Relaxed structures: ZrTe2

A second layer was laid on a sheet of ZrTe2, in different stackings. The atoms and the in-plane lattice relaxed, and the threefold axis kept the layers from sliding.

A sheet of ZrTe2, relaxed in PBE+D3(BJ) (VASP):
3
Lattice="-1.9452 -3.3692 0 3.8904 0 0 0 0 16.4564" pbc="T T F"
Te 0 -2.246 6.397
Zr 0 0 8.228
Te 1.945 -1.123 10.059

A sheet of ZrTe2, two layers, parallel, Te over Zr, relaxed in PBE+D3(BJ) (VASP):
6
Lattice="-1.9405 -3.361 0 3.881 0 0 0 0 23.2606" pbc="T T F"
Te 0 0 6.352
Zr 1.94 -1.12 8.19
Te 0 -2.241 10.018
Te 1.94 -1.12 13.243
Zr 0 -2.241 15.071
Te 0 0 16.909

A sheet of ZrTe2, two layers, parallel, Te over a deeper Te, relaxed in PBE+D3(BJ) (VASP):
6
Lattice="-1.9403 -3.3607 0 3.8806 0 0 0 0 23.2606" pbc="T T F"
Te 0 0 6.495
Zr 1.94 -1.12 8.335
Te 0 -2.24 10.157
Te 0 0 13.104
Zr 1.94 -1.12 14.926
Te 0 -2.24 16.765

A sheet of ZrTe2, two layers, turned 180°, Te over Te, relaxed in PBE+D3(BJ) (VASP):
6
Lattice="-1.9439 -3.3669 0 3.8877 0 0 0 0 23.9606" pbc="T T F"
Te 0 0 6.471
Zr 1.944 -1.122 8.308
Te 0 -2.245 10.125
Te 0 -2.245 13.835
Zr 1.944 -1.122 15.652
Te 0 0 17.49

A sheet of ZrTe2, two layers, turned 180°, Te over a deeper Te, relaxed in PBE+D3(BJ) (VASP):
6
Lattice="-1.9394 -3.3591 0 3.8787 0 0 0 0 23.2606" pbc="T T F"
Te 0 0 6.407
Zr 1.939 -1.12 8.248
Te 0 -2.239 10.073
Te 0 0 13.183
Zr 0 -2.239 15.018
Te 1.939 -1.12 16.853
